Computed properties of InGaAl8As4Bi6 (Pm)

InGaAl8As4Bi6 was built from InAl4As2Sb3 (R3m; itself made from AlSb by substitution) by replacing 50% of the In by Ga in an ordered pattern, then replacing Sb by Bi.

VASP relaxed the cell in r2SCAN, with PBE PAW potentials (Al, Ga_d, As, In_d, Bi_d), a 450 eV cutoff, Gaussian smearing of 0.02 eV. A copy was also relaxed with PBEsol (VASP) and the machine-learned potential PET-MAD-S 1.6.

Computing times, on virtual CPUs of a shared Intel Xeon server
Method | k-points | One run
r2SCAN (VASP) | 5×3×1 | 7.4 min on 2 CPUs
PBEsol (VASP) | 5×3×1 | 7 min on 1 CPU
TPSS (VASP) | 5×3×1 | 11 min on 1 CPU
OFR2 (VASP) | 5×3×1 | 9.6 min on 1 CPU
PET-MAD-S 1.6 | n/a | under 1 s on 1 CPU
One run is the wall time to compute the 20-atom cell from scratch, at fixed geometry with those k-points, plus any analysis of its bands, orbitals and charges, which differs between methods.

Optical values are for the mean permittivity over polarisations, from direct transitions, broadened by 0.1 eV or more, and lack excitons, local fields and phonons. They have a k-mesh of their own (8×4×2), which can leave them a few per cent off.

The crystal is monoclinic (Pm). Its primitive cell in fractional coordinates:
a, b, c = 4.325, 7.498, 17.919 Å; α, β, γ = 97.98°, 90°, 90°
Al 0 0.0062 0.0157
Al 0.5 0.5038 0.0181
Al 0.5 0.8986 0.193
Al 0 0.3976 0.1956
Al 0 0.8021 0.4039
Al 0.5 0.3015 0.4067
Al 0 0.1893 0.5846
Al 0.5 0.6996 0.5822
As 0.5 0.8511 0.0536
As 0 0.3509 0.0567
As 0 0.1462 0.4455
As 0.5 0.65 0.4432
Ga 0.5 0.1022 0.8004
In 0 0.6008 0.7949
Bi 0 0.7507 0.2497
Bi 0.5 0.2494 0.2523
Bi 0.5 0.0483 0.6458
Bi 0 0.5436 0.6342
Bi 0 0.9639 0.8602
Bi 0.5 0.4443 0.8636

At 0 K, PBEsol finds a vibration that is very soft or unstable.

Property | r2SCAN | PBEsol | PET-MAD-S 1.6
Formation energy (eV/atom) | −0.169 | −0.039 | −0.171
Volume per atom (Å³) | 28.77 | 28.63 | 28.86
Reflectance at 589 nm (%) | 39.6 | 42.7 | n/a
Refractive index at 589 nm | 4.13 | 4.24 | n/a

It has no band gap in r2SCAN.